Relaxed structures: Sc2Pt2In

One point defect at a time was put into Sc2Pt2In: Sc vacancy; In-on-Sc antisite; Pt vacancy. The perfect cell has 30 atoms. Its lattice was held, and the atoms relaxed.

A neutral Sc vacancy in Sc2Pt2In (P4/mbm), 30-atom cell, relaxed in r2SCAN:
{"group": "Amm2", "cell": {"a": 10.025, "b": 10.674, "c": 10.674}, "sites": [["In", "4e", 0.5, 0.2479, 0.2465], ["In", "8f", 0.1572, 0.2446, 0.751], ["Pt", "2b", 0.5, 0, 0.1327], ["Pt", "2b", 0.5, 0, 0.8647], ["Pt", "4c", 0.1549, 0, 0.8646], ["Pt", "4c", 0.1827, 0, 0.1328], ["Pt", "4e", 0.5, 0.1321, 0.5023], ["Pt", "8f", 0.1547, 0.1316, 0.5027], ["Sc", "2a", 0, 0, 0.3214], ["Sc", "4c", 0.3278, 0, 0.6665], ["Sc", "4c", 0.3328, 0, 0.3426], ["Sc", "4d", 0, 0.1592, 0.0107], ["Sc", "8f", 0.3308, 0.1681, 0.9922]]}

A neutral Sc vacancy in Sc2Pt2In (P4/mbm), 30-atom cell, relaxed in PBEsol:
{"group": "Amm2", "cell": {"a": 9.869, "b": 10.632, "c": 10.632}, "sites": [["In", "4e", 0.5, 0.2475, 0.2466], ["In", "8f", 0.1583, 0.2454, 0.7511], ["Pt", "2b", 0.5, 0, 0.1319], ["Pt", "2b", 0.5, 0, 0.8651], ["Pt", "4c", 0.1531, 0, 0.8643], ["Pt", "4c", 0.1846, 0, 0.1316], ["Pt", "4e", 0.5, 0.1315, 0.503], ["Pt", "8f", 0.1527, 0.1308, 0.5032], ["Sc", "2a", 0, 0, 0.3199], ["Sc", "4c", 0.3264, 0, 0.6667], ["Sc", "4c", 0.3324, 0, 0.3432], ["Sc", "4d", 0, 0.1588, 0.0116], ["Sc", "8f", 0.3307, 0.1687, 0.9915]]}

A neutral In-on-Sc antisite in Sc2Pt2In (P4/mbm), 30-atom cell, relaxed in r2SCAN:
{"group": "Amm2", "cell": {"a": 10.025, "b": 10.674, "c": 10.674}, "sites": [["In", "2a", 0, 0, 0.6526], ["In", "4e", 0.5, 0.2499, 0.2486], ["In", "8f", 0.1693, 0.2466, 0.252], ["Pt", "2b", 0.5, 0, 0.1338], ["Pt", "2b", 0.5, 0, 0.8672], ["Pt", "4c", 0.1537, 0, 0.8665], ["Pt", "4c", 0.1635, 0, 0.1326], ["Pt", "4e", 0.5, 0.1329, 0.5014], ["Pt", "8f", 0.1754, 0.1347, 0.4992], ["Sc", "2a", 0, 0, 0.3403], ["Sc", "4c", 0.3329, 0, 0.6696], ["Sc", "4c", 0.335, 0, 0.3357], ["Sc", "4d", 0, 0.1692, 0.0012], ["Sc", "8f", 0.3336, 0.1617, 0.9976]]}

A neutral In-on-Sc antisite in Sc2Pt2In (P4/mbm), 30-atom cell, relaxed in PBEsol:
{"group": "Amm2", "cell": {"a": 9.869, "b": 10.632, "c": 10.632}, "sites": [["In", "2a", 0, 0, 0.6519], ["In", "4e", 0.5, 0.2499, 0.7488], ["In", "8f", 0.1687, 0.2467, 0.2519], ["Pt", "2b", 0.5, 0, 0.133], ["Pt", "2b", 0.5, 0, 0.8678], ["Pt", "4c", 0.153, 0, 0.8672], ["Pt", "4c", 0.1614, 0, 0.132], ["Pt", "4e", 0.5, 0.1325, 0.5013], ["Pt", "8f", 0.1781, 0.134, 0.4991], ["Sc", "2a", 0, 0, 0.3417], ["Sc", "4c", 0.3327, 0, 0.6704], ["Sc", "4c", 0.3349, 0, 0.3342], ["Sc", "4d", 0, 0.1713, 0.0011], ["Sc", "8f", 0.3335, 0.1613, 0.998]]}

A neutral Pt vacancy in Sc2Pt2In (P4/mbm), 30-atom cell, relaxed in r2SCAN:
{"group": "Amm2", "cell": {"a": 10.025, "b": 10.674, "c": 10.674}, "sites": [["In", "4d", 0, 0.248, 0.2481], ["In", "8f", 0.3291, 0.2496, 0.7511], ["Pt", "2a", 0, 0, 0.1185], ["Pt", "4c", 0.3384, 0, 0.1335], ["Pt", "4c", 0.3413, 0, 0.8683], ["Pt", "4d", 0, 0.1327, 0.5015], ["Pt", "8f", 0.3244, 0.1318, 0.5011], ["Sc", "2b", 0.5, 0, 0.3398], ["Sc", "2b", 0.5, 0, 0.6603], ["Sc", "4c", 0.1644, 0, 0.3316], ["Sc", "4c", 0.1676, 0, 0.6715], ["Sc", "4e", 0.5, 0.1724, 0.0035], ["Sc", "8f", 0.1679, 0.1623, 0.9971]]}

A neutral Pt vacancy in Sc2Pt2In (P4/mbm), 30-atom cell, relaxed in PBEsol:
{"group": "Amm2", "cell": {"a": 9.869, "b": 10.632, "c": 10.632}, "sites": [["In", "4d", 0, 0.2475, 0.2476], ["In", "8f", 0.3302, 0.2499, 0.7511], ["Pt", "2a", 0, 0, 0.1192], ["Pt", "4c", 0.3398, 0, 0.1327], ["Pt", "4c", 0.344, 0, 0.8688], ["Pt", "4d", 0, 0.1323, 0.5016], ["Pt", "8f", 0.3207, 0.1312, 0.5016], ["Sc", "2b", 0.5, 0, 0.3414], ["Sc", "2b", 0.5, 0, 0.6588], ["Sc", "4c", 0.1643, 0, 0.3304], ["Sc", "4c", 0.1663, 0, 0.6746], ["Sc", "4e", 0.5, 0.1748, 0.0037], ["Sc", "8f", 0.1676, 0.1612, 0.9957]]}
